Relaxed structures: HfSiC2

In HfSiC2, one Si atom in 8 (site 2 of 2) was replaced by Al, Ga or Sb. All runs used one cell of 32 atoms, in which the atoms and the lattice relaxed.

Al substituting for Si (site 2 of 2) in HfSiC2 (P3m1), 1 in 8, spin-polarized, relaxed in PBEsol (VASP):
{"group": "P3m1", "cell": {"a": 6.655, "c": 10.888}, "sites": [["Al", "1a", 0, 0, 0.6827], ["C", "1a", 0, 0, 0.491], ["C", "1a", 0, 0, 0.997], ["C", "1b", "1/3", "2/3", 0.7246], ["C", "1c", "2/3", "1/3", 0.2785], ["C", "3d", 0.0003, 0.5001, 0.0037], ["C", "3d", 0.001, 0.5005, 0.499], ["C", "3d", 0.1657, 0.3314, 0.2765], ["C", "3d", 0.3495, 0.1747, 0.7252], ["Hf", "1a", 0, 0, 0.1974], ["Hf", "1b", "1/3", "2/3", 0.9272], ["Hf", "3d", 0.3358, 0.1679, 0.9248], ["Hf", "3d", 0.5006, 0.0012, 0.2017], ["Si", "1c", "2/3", "1/3", 0.4481], ["Si", "3d", 0.1668, 0.3336, 0.447], ["Si", "3d", 0.5024, 0.0048, 0.6758]]}

Ga substituting for Si (site 2 of 2) in HfSiC2 (P3m1), 1 in 8, spin-polarized, relaxed in PBEsol (VASP) (doubtful):
{"group": "P3m1", "cell": {"a": 6.658, "c": 10.893}, "sites": [["C", "1a", 0, 0, 0.4911], ["C", "1a", 0, 0, 0.9958], ["C", "1b", "1/3", "2/3", 0.7252], ["C", "1c", "2/3", "1/3", 0.2781], ["C", "3d", 0.0012, 0.5006, 0.4987], ["C", "3d", 0.1651, 0.3302, 0.2765], ["C", "3d", 0.3532, 0.1766, 0.7249], ["C", "3d", 0.5, 0.0001, 0.004], ["Ga", "1a", 0, 0, 0.6867], ["Hf", "1a", 0, 0, 0.1964], ["Hf", "1b", "1/3", "2/3", 0.9282], ["Hf", "3d", 0.3362, 0.1681, 0.9249], ["Hf", "3d", 0.5005, 0.0009, 0.202], ["Si", "1c", "2/3", "1/3", 0.4475], ["Si", "3d", 0.167, 0.3339, 0.4468], ["Si", "3d", 0.5019, 0.0039, 0.6752]]}

Sb substituting for Si (site 2 of 2) in HfSiC2 (P3m1), 1 in 8, spin-polarized, relaxed in PBEsol (VASP):
{"group": "P3m1", "cell": {"a": 6.654, "c": 11.093}, "sites": [["C", "1a", 0, 0, 0.0032], ["C", "1a", 0, 0, 0.4849], ["C", "1b", "1/3", "2/3", 0.7242], ["C", "1c", "2/3", "1/3", 0.2787], ["C", "3d", 0.0004, 0.5002, 0.499], ["C", "3d", 0.0012, 0.5006, 0.0055], ["C", "3d", 0.1671, 0.3342, 0.276], ["C", "3d", 0.3604, 0.1802, 0.7286], ["Hf", "1a", 0, 0, 0.1994], ["Hf", "1b", "1/3", "2/3", 0.9295], ["Hf", "3d", 0.3363, 0.1681, 0.9322], ["Hf", "3d", 0.5005, 0.0011, 0.2002], ["Sb", "1a", 0, 0, 0.6777], ["Si", "1c", "2/3", "1/3", 0.4447], ["Si", "3d", 0.0012, 0.5006, 0.6725], ["Si", "3d", 0.1691, 0.3382, 0.4413]]}
